Tetragonal LaMn2Si2C from first principles

The starting structure is a calculated one from the Alexandria database (agm004748401).

Structure relaxed by PBEsol in the program VASP. Also run on that structure: r2SCAN (Quantum ESPRESSO) and TM (VASP). Relaxed separately: BLYP (Quantum ESPRESSO).

Computing times, on virtual CPUs of a shared Intel Xeon server
Method | k-points | One run
PBEsol (VASP) | 9×9×7 | not given
BLYP (Quantum ESPRESSO) | 9×9×7 | 2.3 min on 6 CPUs
r2SCAN (Quantum ESPRESSO) | 9×9×7 | 4.2 min on 8 CPUs
TM (VASP) | 9×9×7 | not given
One run is the wall time to compute the 6-atom cell from scratch, at fixed geometry with those k-points, plus any analysis of its bands, orbitals and charges, which differs between methods.

A machine-learned potential finds that this structure, once disturbed, distorts and gains at least 7 meV per atom. The formation energy's elemental references include diamond-cubic C and antiferromagnetic fcc Mn. TM is Tao and Mo's meta-GGA, which comes from an expansion of the density matrix. The density of states is a broadened average over interpolated bands, and can be 20% or more from the value at the Fermi level itself. The spins were started parallel.

The crystal is tetragonal (P4/mmm). Its primitive cell in POSCAR format:
LaMn2Si2C
1.0
3.9012 0 0
0 3.9012 0
0 0 5.3619
C Si Mn La
1 2 2 1
Direct
0 0 0.5
0.5 0.5 0.2396
0.5 0.5 0.7604
0 0.5 0.5
0.5 0 0.5
0 0 0

Formation energy (eV/atom): PBEsol gives −0.539, BLYP gives −0.326
Spin moment per atom (μB): PBEsol gives 0.10, r2SCAN gives 0.81, TM gives 0.19, BLYP gives 0.11
Volume per atom (Å³): PBEsol gives 13.60, BLYP gives 14.81
Density of states within 0.4 eV of E_F (states/eV per atom): PBEsol gives 0.71, r2SCAN gives 0.46, TM gives 0.61, BLYP gives 0.77

It has no band gap in PBEsol, and the states at the Fermi level are mainly Mn d. The hybrid HSE06 in the program VASP has no result, as it failed a test of convergence. RPA@PBEsol in the program VASP has no result, as its orbitals don't keep the cell's spin state.